Monoclinic Pd5P from first principles

Pd5P was modelled from Pd5As (C2/m) by replacing As by P.

How was it computed?
Our DFT code relaxed the cell in PBEsol, with our DFT code's soft PAW datasets, plane waves to 420 eV, Gaussian smearing of 0.1 eV. That geometry also served for mBEEF (VASP). A copy was also relaxed with the machine-learned potential MACE-MPA-0.

Computing times, on virtual CPUs of a shared AMD EPYC server
Method | k-points | One run
PBEsol (our DFT code) | 7×7×4 | 58 s on 1 CPU
mBEEF (VASP) | 7×7×4 | not given
r2SCAN (our DFT code) | 7×7×4 | 63 s on 1 CPU
MACE-MPA-0 | n/a | under 1 s on 1 CPU
One run is the wall time to compute the 12-atom cell from scratch, at fixed geometry with those k-points, plus any analysis of its bands, orbitals and charges, which differs between methods.

The formation energy's elemental references include orthorhombic P. mBEEF is a meta-GGA that was fitted to molecules, solids and adsorption together. The density of states is a broadened average over interpolated bands, and can be 20% or more from the value at the Fermi level itself. A review of the runs doubts the density of states from r2SCAN (our DFT code), as this method may have relaxed the cell to another structure than the given one.

Where are the atoms?
The crystal is monoclinic (C2/m). Its primitive cell in POSCAR format:
Pd5P
1.0
2.7238 -3.8876 -0.0829
2.7238 3.8876 -0.0829
-1.4948 0 8.1159
P Pd
2 10
Direct
0.2355 0.2355 0.2129
0.7645 0.7645 0.7871
0.8243 0.1757 0
0.1757 0.8243 0
0.2489 0.2489 0.497
0.7511 0.7511 0.503
0.3635 0.3635 0.8481
0.6365 0.6365 0.1519
0.8073 0.3006 0.6783
0.1927 0.6994 0.3217
0.6994 0.1927 0.3217
0.3006 0.8073 0.6783

What is known of its stability?
At 0 K, PBEsol finds no imaginary vibration at the zone centre.

What does the calculation predict?
Property | Method and value
Formation energy (eV/atom) | PBEsol gives −0.356, MACE-MPA-0 gives −0.334
Volume per atom (Å³) | PBEsol gives 14.24, MACE-MPA-0 gives 15.19
Bulk modulus (GPa) | MACE-MPA-0 gives 134
Density of states within 0.4 eV of E_F (states/eV per atom) | PBEsol gives 0.64, mBEEF gives 0.58
Highest phonon at Γ (cm⁻¹) | PBEsol gives 361, MACE-MPA-0 gives 351

It has no band gap in PBEsol, and the states at the Fermi level are mainly Pd d. The hybrid HSE06 in our DFT code has no result, as it relaxes the crystal to another structure.